Relaxed structures: Cs2HgSnS4

In Cs2HgSnS4, every Sn atom was replaced by Ge or Pb. Each began in the structure of Cs2HgSnS4, and the atoms and the lattice relaxed within its symmetry.

Cs2HgSnS4 (C2), relaxed in LDA (GPAW):
{"group": "C2", "cell": {"a": 10.372, "b": 8.429, "c": 7.437, "beta": 132.68}, "sites": [["Cs", "2a", 0, 0.9962, 0], ["Cs", "2b", 0, 0.8087, 0.5], ["Hg", "2a", 0, 0.5026, 0], ["S", "4c", 0.15, 0.4632, 0.4213], ["S", "4c", 0.2242, 0.1693, 0.8762], ["Sn", "2b", 0, 0.2991, 0.5]]}

Cs2HgGeS4 (C2), relaxed in PBEsol (our DFT code) (doubtful: two programs disagree under PBEsol):
{"group": "C2", "cell": {"a": 10.361, "b": 8.521, "c": 7.299, "beta": 132.0}, "sites": [["Cs", "2a", 0, 0.0038, 0], ["Cs", "2b", 0, 0.8117, 0.5], ["Ge", "2b", 0, 0.2996, 0.5], ["Hg", "2a", 0, 0.4886, 0], ["S", "4c", 0.1358, 0.4569, 0.4198], ["S", "4c", 0.2108, 0.1771, 0.8446]]}

Cs2HgPbS4 (C2), relaxed in PBEsol (our DFT code) (doubtful: two programs disagree under PBEsol):
{"group": "C2", "cell": {"a": 10.604, "b": 8.724, "c": 7.591, "beta": 132.79}, "sites": [["Cs", "2a", 0, 0.9902, 0], ["Cs", "2b", 0, 0.8086, 0.5], ["Hg", "2a", 0, 0.5025, 0], ["Pb", "2b", 0, 0.2985, 0.5], ["S", "4c", 0.1503, 0.4704, 0.4162], ["S", "4c", 0.2296, 0.1655, 0.8851]]}

Cs2HgPbS4 (C2), relaxed in LDA (GPAW):
{"group": "C2", "cell": {"a": 10.455, "b": 8.47, "c": 7.524, "beta": 132.86}, "sites": [["Cs", "2a", 0, 0.9887, 0], ["Cs", "2b", 0, 0.8096, 0.5], ["Hg", "2a", 0, 0.5032, 0], ["Pb", "2b", 0, 0.2985, 0.5], ["S", "4c", 0.154, 0.4709, 0.4193], ["S", "4c", 0.2301, 0.1649, 0.8891]]}

Cs2HgGeS4 (C2), held on the lattice of Cs2HgSnS4, relaxed in r2SCAN (our DFT code) (doubtful: two programs disagree under PBEsol):
{"group": "C2", "cell": {"a": 10.713, "b": 8.828, "c": 7.453, "beta": 131.77}, "sites": [["Cs", "2a", 0, 0.0013, 0], ["Cs", "2b", 0, 0.8147, 0.5], ["Ge", "2b", 0, 0.3012, 0.5], ["Hg", "2a", 0, 0.4733, 0], ["S", "4c", 0.1254, 0.4586, 0.4109], ["S", "4c", 0.2035, 0.182, 0.8306]]}

Cs2HgGeS4 (C2), held on the lattice of Cs2HgSnS4, relaxed in PBEsol (our DFT code) (doubtful: two programs disagree under PBEsol):
{"group": "C2", "cell": {"a": 10.518, "b": 8.672, "c": 7.481, "beta": 132.48}, "sites": [["Cs", "2a", 0, 0.0074, 0], ["Cs", "2b", 0, 0.8112, 0.5], ["Ge", "2b", 0, 0.2994, 0.5], ["Hg", "2a", 0, 0.49, 0], ["S", "4c", 0.1298, 0.4552, 0.4135], ["S", "4c", 0.2107, 0.1767, 0.8379]]}
